Relaxed structures: MgZn5S3Te3

In MgZn5S3Te3, one Zn atom in 10 (site 2 of 5) was replaced by Li, Cu or Ga. All runs used one cell of 24 atoms, in which the atoms and the lattice relaxed.

MgZn5S3Te3 (Pm), relaxed in r2SCAN:
{"group": "Pm", "cell": {"a": 7.127, "b": 4.114, "c": 9.993, "beta": 90.05}, "sites": [["Mg", "1a", 0.8343, 0, 0.8039], ["S", "1a", 0.4847, 0, 0.7642], ["S", "1b", 0.0161, 0.5, 0.7467], ["S", "1b", 0.3324, 0.5, 0.0733], ["Te", "1a", 0.1746, 0, 0.4117], ["Te", "1a", 0.8317, 0, 0.0791], ["Te", "1b", 0.6628, 0.5, 0.43], ["Zn", "1a", 0.1891, 0, 0.1483], ["Zn", "1a", 0.4939, 0, 0.5322], ["Zn", "1b", 0.0084, 0.5, 0.5124], ["Zn", "1b", 0.3318, 0.5, 0.8345], ["Zn", "1b", 0.6403, 0.5, 0.1637]]}

MgZn5S3Te3 (Pm), relaxed in PBEsol:
{"group": "Pm", "cell": {"a": 7.088, "b": 4.086, "c": 9.913, "beta": 90.15}, "sites": [["Mg", "1b", 0.8337, 0.5, 0.8023], ["S", "1a", 0.0179, 0, 0.7465], ["S", "1a", 0.3321, 0, 0.0736], ["S", "1b", 0.4829, 0.5, 0.7653], ["Te", "1a", 0.663, 0, 0.4303], ["Te", "1b", 0.1752, 0.5, 0.411], ["Te", "1b", 0.8315, 0.5, 0.0794], ["Zn", "1a", 0.009, 0, 0.5121], ["Zn", "1a", 0.3318, 0, 0.8348], ["Zn", "1a", 0.6397, 0, 0.1639], ["Zn", "1b", 0.1892, 0.5, 0.1477], ["Zn", "1b", 0.4939, 0.5, 0.533]]}

Li substituting for Zn (site 2 of 5) in MgZn5S3Te3 (Pm), 1 in 10, relaxed in r2SCAN:
24
Lattice="0 -8.061 0 7.1149 -4.0305 0.0307 0.0434 4.0305 10.1375" pbc="T T T"
S 4.727 -8.061 0.742
S 4.754 -4.031 0.716
Te 1.204 -6.066 0.807
Te 1.204 -1.995 0.807
Zn 5.765 -10.059 1.514
Zn 5.765 -6.063 1.514
Zn 2.584 -4.031 1.646
Zn 2.598 -8.061 1.732
Te 5.911 -5.989 4.138
Te 5.911 -2.072 4.138
Te 2.419 -4.031 4.324
Te 2.379 0 4.345
Zn 7.049 -8.061 5.206
Zn 3.676 -6.072 5.4
Zn 3.676 -1.989 5.4
Li 7.076 -4.031 5.467
S 7.02 -8.061 7.549
S 3.681 -6.043 7.72
S 3.681 -2.018 7.72
S 7.022 -4.031 7.752
Mg 1.204 -2.01 8.185
Mg 1.204 2.01 8.185
Zn 4.801 -4.031 8.487
Zn 4.779 0 8.45

Li substituting for Zn (site 2 of 5) in MgZn5S3Te3 (Pm), 1 in 10, relaxed in PBEsol:
24
Lattice="0 -7.9901 0 7.0711 -3.9951 0.0396 0.0562 3.9951 10.0686" pbc="T T T"
S 4.694 -7.99 0.75
S 4.727 -3.995 0.712
Te 1.198 -6.016 0.805
Te 1.198 -1.974 0.805
Zn 5.729 -9.972 1.503
Zn 5.729 -6.008 1.503
Zn 2.575 -3.995 1.641
Zn 2.585 -7.99 1.741
Te 5.887 -5.918 4.106
Te 5.887 -2.072 4.106
Te 2.412 -3.995 4.294
Te 2.351 0 4.332
Zn 7.005 -7.99 5.163
Zn 3.667 -6.022 5.369
Zn 3.667 -1.968 5.369
Li 7.026 -3.995 5.462
S 6.973 -7.99 7.491
S 3.681 -5.988 7.675
S 6.978 -3.995 7.728
S 3.681 -2.002 7.675
Mg 1.214 -1.998 8.118
Mg 1.214 1.998 8.118
Zn 4.772 -3.995 8.446
Zn 4.763 0 8.398

Cu substituting for Zn (site 2 of 5) in MgZn5S3Te3 (Pm), 1 in 10, spin-polarized, relaxed in r2SCAN:
24
Lattice="0 -8.1399 0 7.0665 -4.07 -0.0002 -0.0003 4.07 10.0528" pbc="T T T"
S 4.712 -8.14 0.735
S 4.719 -4.07 0.722
Te 1.187 -6.114 0.78
Te 1.187 -2.026 0.78
Zn 5.727 -10.169 1.501
Zn 5.727 -6.111 1.501
Zn 2.541 -4.07 1.624
Zn 2.549 -8.14 1.667
Te 5.87 -6.041 4.139
Te 5.87 -2.098 4.139
Te 2.383 -4.07 4.295
Te 2.347 0 4.315
Zn 6.99 -8.14 5.155
Cu 7.035 -4.07 5.241
Zn 3.598 -6.111 5.357
Zn 3.598 -2.029 5.357
S 6.942 -8.14 7.487
S 6.935 -4.07 7.517
S 3.629 -6.105 7.668
S 3.629 -2.035 7.668
Mg 1.15 -2.018 8.076
Mg 1.15 2.018 8.076
Zn 4.738 -4.07 8.393
Zn 4.711 0 8.384

Cu substituting for Zn (site 2 of 5) in MgZn5S3Te3 (Pm), 1 in 10, spin-polarized, relaxed in PBEsol:
24
Lattice="0 -8.0569 0 7.0429 -4.0284 0.012 0.017 4.0284 9.9741" pbc="T T T"
S 4.697 -8.057 0.742
S 4.705 -4.028 0.725
Te 1.183 -6.054 0.776
Te 1.183 -2.003 0.776
Zn 5.71 -10.066 1.497
Zn 5.71 -6.048 1.497
Zn 2.54 -4.028 1.618
Zn 2.55 -8.057 1.669
Te 5.86 -5.967 4.111
Te 5.86 -2.09 4.111
Te 2.383 -4.028 4.265
Te 2.336 0 4.291
Zn 6.972 -8.057 5.121
Cu 7.025 -4.028 5.228
Zn 3.605 -6.054 5.324
Zn 3.605 -2.002 5.324
S 6.915 -8.057 7.434
S 6.905 -4.028 7.469
S 3.639 -6.042 7.621
S 3.639 -2.015 7.621
Mg 1.165 -1.997 7.995
Mg 1.165 1.997 7.995
Zn 4.729 -4.028 8.342
Zn 4.708 0 8.329

Ga substituting for Zn (site 2 of 5) in MgZn5S3Te3 (Pm), 1 in 10, relaxed in r2SCAN:
24
Lattice="0 -8.2513 0 7.1368 -4.1256 -0.0174 -0.0245 4.1256 10.1053" pbc="T T T"
S 4.776 -8.251 0.695
S 4.754 -4.126 0.719
Te 1.197 -6.196 0.822
Te 1.197 -2.055 0.822
Zn 5.765 -10.316 1.433
Zn 5.765 -6.186 1.433
Zn 2.602 -8.251 1.608
Zn 2.564 -4.126 1.637
Te 5.867 -6.227 4.121
Te 5.867 -2.024 4.121
Te 2.4 -4.126 4.325
Te 2.463 0 4.287
Zn 7.094 -8.251 5.202
Ga 7.093 -4.126 5.177
Zn 3.597 -6.17 5.386
Zn 3.597 -2.081 5.386
S 7.002 -8.251 7.538
S 6.992 -4.126 7.597
S 3.641 -6.192 7.699
S 3.641 -2.059 7.699
Mg 1.162 -2.074 8.173
Mg 1.162 2.074 8.173
Zn 4.716 -4.126 8.435
Zn 4.733 0 8.424

Ga substituting for Zn (site 2 of 5) in MgZn5S3Te3 (Pm), 1 in 10, relaxed in PBEsol:
24
Lattice="0 -8.1973 0 7.0983 -4.0986 -0.011 -0.0156 4.0986 10.0267" pbc="T T T"
S 4.757 -8.197 0.697
S 4.731 -4.099 0.722
Te 1.191 -6.157 0.823
Te 1.191 -2.041 0.823
Zn 5.734 -10.25 1.424
Zn 5.734 -6.145 1.424
Zn 2.595 -8.197 1.598
Zn 2.555 -4.099 1.627
Te 5.83 -6.191 4.087
Te 5.83 -2.006 4.087
Te 2.389 -4.099 4.294
Te 2.462 0 4.256
Ga 7.059 -4.099 5.128
Zn 7.057 -8.197 5.168
Zn 3.579 -6.126 5.36
Zn 3.579 -2.071 5.36
S 6.956 -8.197 7.485
S 6.949 -4.099 7.53
S 3.641 -6.151 7.656
S 3.641 -2.046 7.656
Mg 1.166 -2.061 8.098
Mg 1.166 2.061 8.098
Zn 4.7 -4.099 8.372
Zn 4.714 0 8.366
